Relaxed structures: Ba2As2O7

In Ba2As2O7, every As atom was replaced by P, Sb or Bi. Each began in the structure of Ba2As2O7, and the atoms and the lattice relaxed within its symmetry.

Ba2As2O7 (C2/m), unstable to distortion according to a learned potential, relaxed in PBEsol (VASP):
{"group": "C2/m", "cell": {"a": 7.699, "b": 10.34, "c": 5.12, "beta": 99.78}, "sites": [["As", "4i", 0.2162, 0, 0.4202], ["Ba", "4g", 0, 0.3026, 0], ["O", "2c", 0, 0, 0.5], ["O", "4i", 0.1436, 0.5, 0.2876], ["O", "8j", 0.2311, 0.1371, 0.244]]}

Ba2As2O7 (C2/m), unstable to distortion according to a learned potential, relaxed in HSE06 (VASP):
{"group": "C2/m", "cell": {"a": 7.71, "b": 10.396, "c": 5.156, "beta": 99.79}, "sites": [["As", "4i", 0.2124, 0, 0.4193], ["Ba", "4g", 0, 0.3044, 0], ["O", "2c", 0, 0, 0.5], ["O", "4i", 0.1485, 0.5, 0.2942], ["O", "8j", 0.2272, 0.1346, 0.2455]]}

Ba2P2O7 (C2/m), unstable to distortion according to a learned potential, relaxed in HSE06 (VASP):
{"group": "C2/m", "cell": {"a": 7.466, "b": 10.103, "c": 4.924, "beta": 98.56}, "sites": [["Ba", "4g", 0, 0.305, 0], ["O", "2c", 0, 0, 0.5], ["O", "4i", 0.1723, 0.5, 0.302], ["O", "8j", 0.22, 0.1253, 0.2632], ["P", "4i", 0.2018, 0, 0.427]]}

Ba2Sb2O7 (C2/m), relaxed in PBEsol (VASP):
{"group": "C2/m", "cell": {"a": 6.851, "b": 11.312, "c": 5.783, "beta": 103.71}, "sites": [["Ba", "4g", 0, 0.3112, 0], ["O", "2c", 0, 0, 0.5], ["O", "4i", 0.0628, 0.5, 0.3024], ["O", "8j", 0.2165, 0.1444, 0.2205], ["Sb", "4i", 0.2496, 0, 0.3884]]}

Ba2Bi2O7 (C2/m), relaxed in r2SCAN (VASP):
{"group": "C2/m", "cell": {"a": 7.34, "b": 11.426, "c": 5.849, "beta": 103.36}, "sites": [["Ba", "4g", 0, 0.309, 0], ["Bi", "4i", 0.2491, 0, 0.3903], ["O", "2c", 0, 0, 0.5], ["O", "4i", 0.0641, 0.5, 0.293], ["O", "8j", 0.2245, 0.1501, 0.2139]]}

Ba2Bi2O7 (C2/m), relaxed in PBEsol (VASP):
{"group": "C2/m", "cell": {"a": 7.273, "b": 11.326, "c": 5.859, "beta": 103.07}, "sites": [["Ba", "4g", 0, 0.3087, 0], ["Bi", "4i", 0.2486, 0.5, 0.6117], ["O", "2c", 0, 0, 0.5], ["O", "4i", 0.0613, 0.5, 0.2924], ["O", "8j", 0.2241, 0.1517, 0.211]]}

Ba2Bi2O7 (C2/m), relaxed in HSE06 (VASP):
{"group": "C2/m", "cell": {"a": 7.397, "b": 11.21, "c": 5.869, "beta": 102.67}, "sites": [["Ba", "4g", 0, 0.3083, 0], ["Bi", "4i", 0.2471, 0, 0.395], ["O", "2c", 0, 0, 0.5], ["O", "4i", 0.0718, 0.5, 0.2967], ["O", "8j", 0.2268, 0.1496, 0.2151]]}

Ba2Sb2O7 (C2/m), held on the lattice of Ba2As2O7, relaxed in r2SCAN (VASP):
{"group": "C2/m", "cell": {"a": 7.734, "b": 10.389, "c": 5.118, "beta": 99.46}, "sites": [["Ba", "4g", 0, 0.2879, 0], ["O", "2c", 0, 0, 0.5], ["O", "4i", 0.1069, 0.5, 0.2528], ["O", "8j", 0.2477, 0.1535, 0.2492], ["Sb", "4i", 0.2384, 0, 0.43]]}

Ba2Sb2O7 (C2/m), held on the lattice of Ba2As2O7, relaxed in PBEsol (VASP):
{"group": "C2/m", "cell": {"a": 7.699, "b": 10.34, "c": 5.12, "beta": 99.78}, "sites": [["Ba", "4g", 0, 0.2892, 0], ["O", "2c", 0, 0, 0.5], ["O", "4i", 0.0999, 0.5, 0.2557], ["O", "8j", 0.2471, 0.1553, 0.2445], ["Sb", "4i", 0.2402, 0, 0.4267]]}

Ba2Sb2O7 (C2/m), held on the lattice of Ba2As2O7, relaxed in HSE06 (VASP):
{"group": "C2/m", "cell": {"a": 7.71, "b": 10.393, "c": 5.156, "beta": 99.78}, "sites": [["Ba", "4g", 0, 0.2924, 0], ["O", "2c", 0, 0, 0.5], ["O", "4i", 0.1069, 0.5, 0.2626], ["O", "8j", 0.2433, 0.1521, 0.242], ["Sb", "4i", 0.236, 0, 0.4244]]}
